Relaxed structures: HfPtS2Te2

In HfPtS2Te2, one S atom in 8 (next to 1 Hf and 2 Pt) was replaced by P, Cl or Se. All runs used one cell of 24 atoms, in which the atoms and the lattice relaxed.

HfPtS2Te2 (Pm), relaxed in rev-vdW-DF2 (VASP):
{"group": "Pm", "cell": {"a": 6.188, "b": 3.761, "c": 6.19, "beta": 90.64}, "sites": [["Hf", "1a", 0.03, 0, 0.053], ["Pt", "1b", 0.4809, 0.5, 0.0005], ["S", "1a", 0.6478, 0, 0.2024], ["S", "1b", 0.1661, 0.5, 0.2792], ["Te", "1a", 0.3439, 0, 0.7233], ["Te", "1b", 0.8313, 0.5, 0.7416]]}

HfPtS2Te2 (Pm), relaxed in r2SCAN+rVV10 (VASP):
{"group": "Pm", "cell": {"a": 6.198, "b": 3.787, "c": 6.31, "beta": 90.86}, "sites": [["Hf", "1a", 0.9432, 0, 0.9953], ["Pt", "1b", 0.0028, 0.5, 0.5019], ["S", "1a", 0.7894, 0, 0.3543], ["S", "1b", 0.7446, 0.5, 0.8248], ["Te", "1a", 0.2587, 0, 0.6554], ["Te", "1b", 0.2615, 0.5, 0.1682]]}

P substituting for S (next to 1 Hf and 2 Pt) in HfPtS2Te2 (Pm), 1 in 8, relaxed in rev-vdW-DF2 (VASP):
24
Lattice="-6.1601 0 6.2755 6.1105 0 6.2168 -0.0248 7.5073 6.2461" pbc="T T T"
P 1.079 0 2.184
Pt 0.033 1.877 3.282
Te -1.693 0 4.091
S 1.729 1.868 5.291
Hf 0.293 3.753 6.04
Hf 0.307 0 6.077
Te 4.607 1.846 7.282
Te -1.633 1.893 7.297
Te -1.528 5.662 7.311
S 1.204 0 8.462
S -4.929 3.752 8.481
S 1.206 3.755 8.452
Pt -0.039 1.879 9.483
Pt 0.008 5.63 9.528
Te -1.806 0 10.268
Te 4.353 3.794 10.342
Te -1.782 3.714 10.372
S 1.69 1.894 11.434
S -4.446 5.613 11.463
S 1.705 5.639 11.537
Hf 0.252 0 12.133
Hf 0.269 3.754 12.286
Te -1.657 5.614 13.543
Pt -0.064 5.628 15.729

Cl substituting for S (next to 1 Hf and 2 Pt) in HfPtS2Te2 (Pm), 1 in 8, relaxed in rev-vdW-DF2 (VASP):
24
Lattice="-6.4018 0 6.2307 6.2993 0 6.119 -0.0512 7.5065 6.1748" pbc="T T T"
Cl 1.637 0 1.894
Pt -0.06 2.026 3.334
Te -1.715 0 3.997
S 1.67 1.886 5.131
Hf -5.965 0 6.004
Hf 0.275 0 5.959
Hf 0.241 3.752 5.969
Te -1.66 1.878 7.192
Te 4.745 1.855 7.202
Te -1.605 5.652 7.258
S 1.153 0 8.364
S 1.137 3.724 8.381
S -5.214 3.782 8.437
Pt -0.106 1.887 9.393
Pt -0.111 5.48 9.509
Te 4.419 3.856 10.217
Te -1.818 0 10.291
Te -1.932 3.651 10.273
S 1.638 1.92 11.289
S -4.713 5.586 11.345
S 1.619 5.621 11.306
Hf 0.19 3.755 12.144
Te -1.711 5.629 13.367
Pt -0.157 5.62 15.568

Se substituting for S (next to 1 Hf and 2 Pt) in HfPtS2Te2 (Pm), 1 in 8, relaxed in rev-vdW-DF2 (VASP):
24
Lattice="-6.1756 0 6.1556 6.2696 0 6.2478 0.047 7.5348 6.2017" pbc="T T T"
Se 1.389 0 2.173
Pt 0.033 1.912 3.244
Te -1.656 0 4.066
S 1.764 1.886 5.21
Hf 0.372 0 6.04
Hf 0.358 3.772 6.007
Te -1.556 1.893 7.241
Te -1.503 5.673 7.247
Te 4.72 1.861 7.293
S -4.924 3.785 8.349
S 1.311 0 8.405
S 1.299 3.75 8.395
Pt 0.059 1.878 9.431
Pt 0.08 5.623 9.446
Te -1.683 0 10.245
Te -1.661 3.752 10.28
Te 4.562 3.783 10.326
S -4.402 5.635 11.315
S 1.82 1.899 11.361
S 1.811 5.649 11.411
Hf 0.404 0 12.089
Hf 0.405 3.763 12.209
Te -1.509 5.642 13.443
Pt 0.106 5.656 15.633

Se substituting for S (next to 1 Hf and 2 Pt) in HfPtS2Te2 (Pm), 1 in 8, relaxed in r2SCAN+rVV10 (VASP):
24
Lattice="-6.1964 0 6.26 6.287 0 6.35 0.0453 7.5817 6.305" pbc="T T T"
Se 1.377 0 2.196
Pt 0.004 1.92 3.199
Te -1.556 0 4.131
S 1.635 1.887 5.244
Hf -5.88 0 6.006
Hf 0.389 3.795 6.246
Hf 0.399 0 6.302
Te -1.563 1.906 7.37
Te 4.724 1.875 7.396
Te -1.518 5.707 7.351
S -4.911 3.816 8.512
S 1.364 0 8.577
S 1.33 3.766 8.557
Pt 0.041 1.886 9.518
Pt 0.049 5.662 9.504
Te -1.618 0 10.394
Te -1.566 3.775 10.454
Te 4.675 3.807 10.499
S 1.719 1.921 11.508
S -4.523 5.661 11.463
S 1.68 5.695 11.549
Hf 0.434 3.787 12.551
Te -1.517 5.676 13.675
Pt 0.086 5.695 15.823
